Relaxed structures: Ga5As4Sb

In Ga5As4Sb, one Ga atom in 20 (next to 4 As) was replaced by Zn, Cd or Pb. All runs used one cell of 40 atoms, in which the atoms and the lattice relaxed.

Zn substituting for Ga (next to 4 As) in Ga5As4Sb (I-4), 1 in 20, relaxed in r2SCAN:
{"group": "I-4", "cell": {"a": 12.863, "c": 11.505}, "sites": [["As", "8g", 0.0476, 0.352, 0.3761], ["As", "8g", 0.0477, 0.8527, 0.1245], ["As", "8g", 0.0483, 0.8522, 0.6261], ["As", "8g", 0.0485, 0.3513, 0.875], ["Ga", "2b", 0, 0, 0.5], ["Ga", "2c", 0, 0.5, 0.25], ["Ga", "2d", 0, 0.5, 0.75], ["Ga", "8g", 0.0914, 0.1986, 0.2573], ["Ga", "8g", 0.0922, 0.6989, 0.01], ["Ga", "8g", 0.0942, 0.6986, 0.5083], ["Ga", "8g", 0.0948, 0.1966, 0.7581], ["Sb", "8g", 0.2485, 0.7504, 0.8756], ["Zn", "2a", 0, 0, 0]]}

Zn substituting for Ga (next to 4 As) in Ga5As4Sb (I-4), 1 in 20, relaxed in PBEsol:
{"group": "I-4", "cell": {"a": 12.833, "c": 11.48}, "sites": [["As", "8g", 0.0473, 0.8533, 0.124], ["As", "8g", 0.0474, 0.352, 0.3762], ["As", "8g", 0.0481, 0.8522, 0.6261], ["As", "8g", 0.0483, 0.3512, 0.8749], ["Ga", "2b", 0, 0, 0.5], ["Ga", "2c", 0, 0.5, 0.25], ["Ga", "2d", 0, 0.5, 0.75], ["Ga", "8g", 0.0914, 0.1986, 0.2574], ["Ga", "8g", 0.0921, 0.6989, 0.0103], ["Ga", "8g", 0.0943, 0.6986, 0.5085], ["Ga", "8g", 0.0949, 0.1965, 0.7583], ["Sb", "8g", 0.2484, 0.7504, 0.8756], ["Zn", "2a", 0, 0, 0]]}

Zn substituting for Ga (next to 4 As) in Ga5As4Sb (I-4), 1 in 20, relaxed in HSE06:
{"group": "I-4", "cell": {"a": 12.884, "c": 11.579}, "sites": [["As", "8g", 0.0476, 0.3521, 0.3763], ["As", "8g", 0.0477, 0.8523, 0.1253], ["As", "8g", 0.0482, 0.852, 0.6258], ["As", "8g", 0.0483, 0.3511, 0.8748], ["Ga", "2b", 0, 0, 0.5], ["Ga", "2c", 0, 0.5, 0.25], ["Ga", "2d", 0, 0.5, 0.75], ["Ga", "8g", 0.0914, 0.1987, 0.2576], ["Ga", "8g", 0.0922, 0.699, 0.01], ["Ga", "8g", 0.0943, 0.6984, 0.5082], ["Ga", "8g", 0.0952, 0.1968, 0.7576], ["Sb", "8g", 0.2484, 0.7507, 0.8757], ["Zn", "2a", 0, 0, 0]]}

Cd substituting for Ga (next to 4 As) in Ga5As4Sb (I-4), 1 in 20, relaxed in r2SCAN:
{"group": "I-4", "cell": {"a": 12.912, "c": 11.552}, "sites": [["As", "8g", 0.0461, 0.3528, 0.3777], ["As", "8g", 0.0482, 0.8523, 0.6256], ["As", "8g", 0.0494, 0.3512, 0.8742], ["As", "8g", 0.0503, 0.8448, 0.1323], ["Cd", "2a", 0, 0, 0], ["Ga", "2b", 0, 0, 0.5], ["Ga", "2c", 0, 0.5, 0.25], ["Ga", "2d", 0, 0.5, 0.75], ["Ga", "8g", 0.0909, 0.6967, 0.01], ["Ga", "8g", 0.0924, 0.2002, 0.2602], ["Ga", "8g", 0.0954, 0.6991, 0.5086], ["Ga", "8g", 0.0961, 0.1985, 0.7549], ["Sb", "8g", 0.2463, 0.7515, 0.8773]]}

Cd substituting for Ga (next to 4 As) in Ga5As4Sb (I-4), 1 in 20, relaxed in PBEsol:
{"group": "I-4", "cell": {"a": 12.881, "c": 11.525}, "sites": [["As", "8g", 0.0459, 0.3527, 0.3776], ["As", "8g", 0.048, 0.8523, 0.6257], ["As", "8g", 0.0493, 0.3511, 0.8741], ["As", "8g", 0.0499, 0.8455, 0.1317], ["Cd", "2a", 0, 0, 0], ["Ga", "2b", 0, 0, 0.5], ["Ga", "2c", 0, 0.5, 0.25], ["Ga", "2d", 0, 0.5, 0.75], ["Ga", "8g", 0.0907, 0.6966, 0.0102], ["Ga", "8g", 0.0924, 0.2001, 0.2603], ["Ga", "8g", 0.0955, 0.6992, 0.5087], ["Ga", "8g", 0.0962, 0.1984, 0.7551], ["Sb", "8g", 0.2461, 0.7516, 0.8773]]}

Cd substituting for Ga (next to 4 As) in Ga5As4Sb (I-4), 1 in 20, relaxed in HSE06:
{"group": "I-4", "cell": {"a": 12.934, "c": 11.615}, "sites": [["As", "8g", 0.0463, 0.3529, 0.3778], ["As", "8g", 0.0482, 0.8521, 0.6254], ["As", "8g", 0.0492, 0.351, 0.8741], ["As", "8g", 0.0502, 0.845, 0.1325], ["Cd", "2a", 0, 0, 0], ["Ga", "2b", 0, 0, 0.5], ["Ga", "2c", 0, 0.5, 0.25], ["Ga", "2d", 0, 0.5, 0.75], ["Ga", "8g", 0.091, 0.697, 0.0099], ["Ga", "8g", 0.0924, 0.2002, 0.2604], ["Ga", "8g", 0.0954, 0.6988, 0.5085], ["Ga", "8g", 0.0963, 0.1986, 0.7547], ["Sb", "8g", 0.2464, 0.7518, 0.8772]]}

Pb substituting for Ga (next to 4 As) in Ga5As4Sb (I-4), 1 in 20, relaxed in r2SCAN:
{"group": "I-4", "cell": {"a": 12.975, "c": 11.632}, "sites": [["As", "8g", 0.0461, 0.3533, 0.3778], ["As", "8g", 0.0482, 0.852, 0.6245], ["As", "8g", 0.0499, 0.3519, 0.8741], ["As", "8g", 0.0534, 0.8376, 0.14], ["Ga", "2b", 0, 0, 0.5], ["Ga", "2c", 0, 0.5, 0.25], ["Ga", "2d", 0, 0.5, 0.75], ["Ga", "8g", 0.0914, 0.6943, 0.0074], ["Ga", "8g", 0.0949, 0.202, 0.7522], ["Ga", "8g", 0.0951, 0.6989, 0.5081], ["Ga", "8g", 0.0951, 0.2007, 0.2631], ["Pb", "2a", 0, 0, 0], ["Sb", "8g", 0.2466, 0.752, 0.8774]]}

Pb substituting for Ga (next to 4 As) in Ga5As4Sb (I-4), 1 in 20, relaxed in PBEsol:
{"group": "I-4", "cell": {"a": 12.957, "c": 11.602}, "sites": [["As", "8g", 0.0462, 0.3529, 0.3769], ["As", "8g", 0.048, 0.8521, 0.6245], ["As", "8g", 0.0497, 0.3523, 0.8745], ["As", "8g", 0.053, 0.8387, 0.1382], ["Ga", "2b", 0, 0, 0.5], ["Ga", "2c", 0, 0.5, 0.25], ["Ga", "2d", 0, 0.5, 0.75], ["Ga", "8g", 0.0919, 0.6941, 0.0067], ["Ga", "8g", 0.0941, 0.2021, 0.7531], ["Ga", "8g", 0.0944, 0.6989, 0.5082], ["Ga", "8g", 0.0958, 0.2002, 0.2626], ["Pb", "2a", 0, 0, 0], ["Sb", "8g", 0.2477, 0.7515, 0.8773]]}

Pb substituting for Ga (next to 4 As) in Ga5As4Sb (I-4), 1 in 20, relaxed in HSE06:
{"group": "I-4", "cell": {"a": 13.002, "c": 11.646}, "sites": [["As", "8g", 0.0458, 0.3533, 0.3781], ["As", "8g", 0.0482, 0.8521, 0.6246], ["As", "8g", 0.0501, 0.3516, 0.8739], ["As", "8g", 0.0531, 0.8373, 0.1398], ["Ga", "2b", 0, 0, 0.5], ["Ga", "2c", 0, 0.5, 0.25], ["Ga", "2d", 0, 0.5, 0.75], ["Ga", "8g", 0.091, 0.6944, 0.0076], ["Ga", "8g", 0.095, 0.201, 0.2631], ["Ga", "8g", 0.0954, 0.6991, 0.5082], ["Ga", "8g", 0.0958, 0.2016, 0.7519], ["Pb", "2a", 0, 0, 0], ["Sb", "8g", 0.2462, 0.7522, 0.8781]]}
